Relaxed structures: Ge

In pure Ge, one Ge atom in 48 (site 1 of 2) was replaced by Mn, Se or Sn. All runs used one cell of 48 atoms, in which the atoms and the lattice relaxed.

Mn substituting for Ge (site 1 of 2) in Ge (P43212), 1 in 48, spin-polarized, relaxed in r2SCAN:
{"group": "C2", "cell": {"a": 14.204, "b": 16.756, "c": 11.03, "beta": 129.81}, "sites": [["Ge", "2a", 0, 0.5429, 0], ["Ge", "2b", 0, 0.2085, 0.5], ["Ge", "2b", 0, 0.7078, 0.5], ["Ge", "4c", 0.0702, 0.1141, 0.3988], ["Ge", "4c", 0.0717, 0.6148, 0.3985], ["Ge", "4c", 0.0735, 0.3844, 0.3926], ["Ge", "4c", 0.0801, 0.7517, 0.9132], ["Ge", "4c", 0.0803, 0.8848, 0.4024], ["Ge", "4c", 0.0856, 0.2476, 0.9183], ["Ge", "4c", 0.1103, 0.8015, 0.7283], ["Ge", "4c", 0.114, 0.3002, 0.7322], ["Ge", "4c", 0.1176, 0.4491, 0.2276], ["Ge", "4c", 0.1238, 0.9515, 0.2401], ["Ge", "4c", 0.1297, 0.1984, 0.2705], ["Ge", "4c", 0.1333, 0.6995, 0.2718], ["Ge", "4c", 0.1371, 0.5516, 0.7678], ["Ge", "4c", 0.1396, 0.052, 0.7732], ["Ge", "4c", 0.1615, 0.4979, 0.5789], ["Ge", "4c", 0.1684, 0.9998, 0.5876], ["Ge", "4c", 0.1717, 0.6365, 0.1], ["Ge", "4c", 0.1752, 0.1348, 0.1103], ["Ge", "4c", 0.1766, 0.866, 0.1025], ["Ge", "4c", 0.1803, 0.3646, 0.1011], ["Ge", "4c", 0.248, 0.2922, 0.4983], ["Ge", "4c", 0.2497, 0.9588, 0.0024], ["Mn", "2a", 0, 0.0372, 0]]}

Mn substituting for Ge (site 1 of 2) in Ge (P43212), 1 in 48, spin-polarized, relaxed in PBEsol:
{"group": "C2", "cell": {"a": 13.954, "b": 16.575, "c": 10.972, "beta": 129.46}, "sites": [["Ge", "2a", 0, 0.546, 0], ["Ge", "2b", 0, 0.2088, 0.5], ["Ge", "2b", 0, 0.7058, 0.5], ["Ge", "4c", 0.0665, 0.3837, 0.3903], ["Ge", "4c", 0.0763, 0.8845, 0.4097], ["Ge", "4c", 0.0764, 0.7538, 0.9076], ["Ge", "4c", 0.0772, 0.1154, 0.4023], ["Ge", "4c", 0.0778, 0.6152, 0.3997], ["Ge", "4c", 0.085, 0.2448, 0.9148], ["Ge", "4c", 0.1116, 0.4508, 0.2265], ["Ge", "4c", 0.117, 0.8001, 0.7286], ["Ge", "4c", 0.1206, 0.957, 0.2514], ["Ge", "4c", 0.1243, 0.2993, 0.7367], ["Ge", "4c", 0.134, 0.0518, 0.7745], ["Ge", "4c", 0.1344, 0.5524, 0.7699], ["Ge", "4c", 0.1354, 0.1997, 0.2702], ["Ge", "4c", 0.1396, 0.7016, 0.2723], ["Ge", "4c", 0.1588, 0.497, 0.5797], ["Ge", "4c", 0.1635, 0.8702, 0.0961], ["Ge", "4c", 0.1647, 0.1265, 0.0986], ["Ge", "4c", 0.171, 0.0008, 0.5944], ["Ge", "4c", 0.1718, 0.3635, 0.097], ["Ge", "4c", 0.1761, 0.6383, 0.097], ["Ge", "4c", 0.2474, 0.2944, 0.4968], ["Ge", "4c", 0.2488, 0.4571, 0.9969], ["Mn", "2a", 0, 0.0235, 0]]}

Se substituting for Ge (site 1 of 2) in Ge (P43212), 1 in 48, relaxed in r2SCAN:
{"group": "C2", "cell": {"a": 14.285, "b": 16.866, "c": 11.048, "beta": 130.23}, "sites": [["Ge", "2a", 0, 0.5418, 0], ["Ge", "2b", 0, 0.2068, 0.5], ["Ge", "2b", 0, 0.7072, 0.5], ["Ge", "4c", 0.0693, 0.6152, 0.3954], ["Ge", "4c", 0.0711, 0.1139, 0.3998], ["Ge", "4c", 0.0746, 0.8847, 0.3985], ["Ge", "4c", 0.0767, 0.3859, 0.3976], ["Ge", "4c", 0.0806, 0.2504, 0.9134], ["Ge", "4c", 0.0835, 0.7486, 0.9154], ["Ge", "4c", 0.1103, 0.2997, 0.7289], ["Ge", "4c", 0.1149, 0.799, 0.7319], ["Ge", "4c", 0.1183, 0.4483, 0.2289], ["Ge", "4c", 0.1247, 0.9441, 0.2357], ["Ge", "4c", 0.1311, 0.6991, 0.2683], ["Ge", "4c", 0.1332, 0.2008, 0.2769], ["Ge", "4c", 0.138, 0.0506, 0.7706], ["Ge", "4c", 0.1391, 0.5504, 0.7706], ["Ge", "4c", 0.1648, 0.501, 0.5816], ["Ge", "4c", 0.1677, 0.9991, 0.5863], ["Ge", "4c", 0.1727, 0.6342, 0.1017], ["Ge", "4c", 0.1782, 0.3652, 0.0995], ["Ge", "4c", 0.1808, 0.8625, 0.1025], ["Ge", "4c", 0.1841, 0.1441, 0.1182], ["Ge", "4c", 0.2473, 0.7944, 0.4928], ["Ge", "4c", 0.248, 0.9577, 0.9996], ["Se", "2a", 0, 0.0465, 0]]}

Se substituting for Ge (site 1 of 2) in Ge (P43212), 1 in 48, relaxed in PBEsol:
{"group": "C2", "cell": {"a": 14.122, "b": 16.736, "c": 10.96, "beta": 130.05}, "sites": [["Ge", "2a", 0, 0.4562, 0], ["Ge", "2b", 0, 0.2944, 0.5], ["Ge", "2b", 0, 0.7948, 0.5], ["Ge", "4c", 0.0734, 0.6347, 0.9037], ["Ge", "4c", 0.0752, 0.8562, 0.8857], ["Ge", "4c", 0.0759, 0.1367, 0.9034], ["Ge", "4c", 0.0781, 0.3666, 0.9002], ["Ge", "4c", 0.08, 0.5008, 0.4099], ["Ge", "4c", 0.0808, 0.9981, 0.4121], ["Ge", "4c", 0.1101, 0.7025, 0.7328], ["Ge", "4c", 0.1121, 0.2001, 0.7289], ["Ge", "4c", 0.1166, 0.0552, 0.2345], ["Ge", "4c", 0.1174, 0.5506, 0.2298], ["Ge", "4c", 0.1305, 0.2996, 0.2664], ["Ge", "4c", 0.137, 0.4512, 0.7679], ["Ge", "4c", 0.1375, 0.7977, 0.2767], ["Ge", "4c", 0.138, 0.9524, 0.7702], ["Ge", "4c", 0.1677, 0.6158, 0.5989], ["Ge", "4c", 0.1707, 0.7494, 0.0928], ["Ge", "4c", 0.1712, 0.1141, 0.5978], ["Ge", "4c", 0.1718, 0.2521, 0.0894], ["Ge", "4c", 0.1754, 0.3852, 0.5968], ["Ge", "4c", 0.1788, 0.8842, 0.6029], ["Ge", "4c", 0.245, 0.2034, 0.4913], ["Ge", "4c", 0.2497, 0.5446, 0.9978], ["Se", "2a", 0, 0.9523, 0]]}

Sn substituting for Ge (site 1 of 2) in Ge (P43212), 1 in 48, relaxed in r2SCAN:
{"group": "C2", "cell": {"a": 14.272, "b": 16.889, "c": 11.016, "beta": 130.04}, "sites": [["Ge", "2a", 0, 0.5424, 0], ["Ge", "2b", 0, 0.2071, 0.5], ["Ge", "2b", 0, 0.7073, 0.5], ["Ge", "4c", 0.0693, 0.1142, 0.3964], ["Ge", "4c", 0.0709, 0.6146, 0.3981], ["Ge", "4c", 0.0765, 0.385, 0.3963], ["Ge", "4c", 0.0804, 0.8832, 0.4045], ["Ge", "4c", 0.0822, 0.7504, 0.9153], ["Ge", "4c", 0.0831, 0.2514, 0.9165], ["Ge", "4c", 0.1103, 0.3004, 0.729], ["Ge", "4c", 0.1105, 0.801, 0.729], ["Ge", "4c", 0.1187, 0.4491, 0.2292], ["Ge", "4c", 0.1253, 0.9441, 0.2405], ["Ge", "4c", 0.1306, 0.1995, 0.2696], ["Ge", "4c", 0.1316, 0.6993, 0.2707], ["Ge", "4c", 0.1369, 0.5513, 0.7684], ["Ge", "4c", 0.1398, 0.0515, 0.7718], ["Ge", "4c", 0.165, 0.4994, 0.582], ["Ge", "4c", 0.1676, 0.0001, 0.5852], ["Ge", "4c", 0.1717, 0.6355, 0.1013], ["Ge", "4c", 0.181, 0.366, 0.102], ["Ge", "4c", 0.1819, 0.1406, 0.1095], ["Ge", "4c", 0.1822, 0.8637, 0.1053], ["Ge", "4c", 0.2481, 0.2917, 0.4981], ["Ge", "4c", 0.2496, 0.9585, 0.0013], ["Sn", "2a", 0, 0.0425, 0]]}

Sn substituting for Ge (site 1 of 2) in Ge (P43212), 1 in 48, relaxed in PBEsol:
{"group": "C2", "cell": {"a": 14.091, "b": 16.812, "c": 10.926, "beta": 129.82}, "sites": [["Ge", "2a", 0, 0.5442, 0], ["Ge", "2b", 0, 0.2052, 0.5], ["Ge", "2b", 0, 0.7052, 0.5], ["Ge", "4c", 0.0725, 0.3847, 0.3987], ["Ge", "4c", 0.0752, 0.1144, 0.3983], ["Ge", "4c", 0.0765, 0.8825, 0.4079], ["Ge", "4c", 0.0772, 0.6148, 0.4004], ["Ge", "4c", 0.0804, 0.7505, 0.9116], ["Ge", "4c", 0.081, 0.2515, 0.9128], ["Ge", "4c", 0.114, 0.4501, 0.2299], ["Ge", "4c", 0.1156, 0.2992, 0.7295], ["Ge", "4c", 0.1164, 0.7996, 0.7296], ["Ge", "4c", 0.1201, 0.945, 0.2413], ["Ge", "4c", 0.1313, 0.5498, 0.7676], ["Ge", "4c", 0.1346, 0.0505, 0.7713], ["Ge", "4c", 0.1353, 0.2005, 0.2692], ["Ge", "4c", 0.1362, 0.7004, 0.2699], ["Ge", "4c", 0.1672, 0.4994, 0.5859], ["Ge", "4c", 0.1695, 0.0002, 0.5887], ["Ge", "4c", 0.1749, 0.3665, 0.0996], ["Ge", "4c", 0.1755, 0.6352, 0.0989], ["Ge", "4c", 0.1759, 0.864, 0.1032], ["Ge", "4c", 0.1871, 0.1409, 0.1082], ["Ge", "4c", 0.248, 0.2935, 0.4984], ["Ge", "4c", 0.249, 0.9568, 0.0011], ["Sn", "2a", 0, 0.045, 0]]}
